YAl2In3N6 (C2/m)

YAl2In3N6 was derived from ScInN2 (R-3m; itself made from ScN by substitution) by replacing 66.7% of the Sc by Al in an ordered pattern, then replacing Sc by Y.

VASP relaxed the cell in PBEsol, with PBE PAW potentials (N, Al, Y_sv, In_d), a 520 eV cutoff, Gaussian smearing of 0.02 eV. A copy was also relaxed with the machine-learned potential PET-OMat-S.

Computing times, on virtual CPUs of a shared server
Method | k-points | One run
PBEsol (VASP) | 5×5×5 | 4.9 min on 2 CPUs
PET-OMat-S | n/a | under 1 s on 1 CPU
One run is the wall time to compute the 12-atom cell from scratch, at fixed geometry with those k-points, plus any analysis of its bands, orbitals and charges, which differs between methods.

Monoclinic, C2/m (No. 12), with a = 5.508 Å, b = 9.631 Å, c = 5.508 Å, β = 109.0°
N 8j (0.244, 0.320, 0.275), 4i (0.281, 0, 0.265)
Y 2c (0, 0, 1/2)
Al 4h (0, 0.330, 1/2)
In 4g (0, 0.169, 0), 2b (0, 1/2, 0)

Y has 6 N at 2.32 Å; Al has 6 N at 2.11 to 2.19 Å; In has 6 N at 2.17 to 2.41 Å.

At 0 K, PET-OMat-S finds no imaginary vibration at the zone centre.

Property | Method and value
Band gap (eV) | PBEsol gives 1.41
Formation energy (eV/atom) | PBEsol gives −0.581, PET-OMat-S gives −0.458
Volume per atom (Å³) | PBEsol gives 11.51, PET-OMat-S gives 11.84
Bulk modulus (GPa) | PET-OMat-S gives 171
Harmonic-mean electron mass (m_e) | PBEsol gives 0.167
Harmonic-mean hole mass (m_e) | PBEsol gives 0.55

In PBEsol the gap is indirect; the valence edge is mainly N p; the conduction edge is mainly N s and In s.